Relaxed structures: Hf2SnPtSe8

In Hf2SnPtSe8, every Pt atom was replaced by V, Zr or Nb. Each began in the structure of Hf2SnPtSe8, and the atoms and the lattice relaxed within its symmetry.

Hf2SnVSe8 (P3m1), spin-polarized, unstable to distortion according to a learned potential, relaxed in rVV10:
{"group": "P3m1", "cell": {"a": 3.771, "c": 24.306}, "sites": [["Hf", "1a", 0, 0, 0.0063], ["Hf", "1a", 0, 0, 0.751], ["Se", "1b", "1/3", "2/3", 0.0721], ["Se", "1b", "1/3", "2/3", 0.3081], ["Se", "1b", "1/3", "2/3", 0.5609], ["Se", "1b", "1/3", "2/3", 0.8167], ["Se", "1c", "2/3", "1/3", 0.1921], ["Se", "1c", "2/3", "1/3", 0.4243], ["Se", "1c", "2/3", "1/3", 0.6852], ["Se", "1c", "2/3", "1/3", 0.9406], ["Sn", "1a", 0, 0, 0.4926], ["V", "1a", 0, 0, 0.25]]}

Hf2SnNbSe8 (P3m1), relaxed in rVV10:
{"group": "P3m1", "cell": {"a": 3.767, "c": 24.771}, "sites": [["Hf", "1a", 0, 0, 0.0021], ["Hf", "1a", 0, 0, 0.751], ["Nb", "1a", 0, 0, 0.2499], ["Se", "1b", "1/3", "2/3", 0.0668], ["Se", "1b", "1/3", "2/3", 0.3135], ["Se", "1b", "1/3", "2/3", 0.564], ["Se", "1b", "1/3", "2/3", 0.8156], ["Se", "1c", "2/3", "1/3", 0.1862], ["Se", "1c", "2/3", "1/3", 0.4299], ["Se", "1c", "2/3", "1/3", 0.6864], ["Se", "1c", "2/3", "1/3", 0.9376], ["Sn", "1a", 0, 0, 0.4971]]}
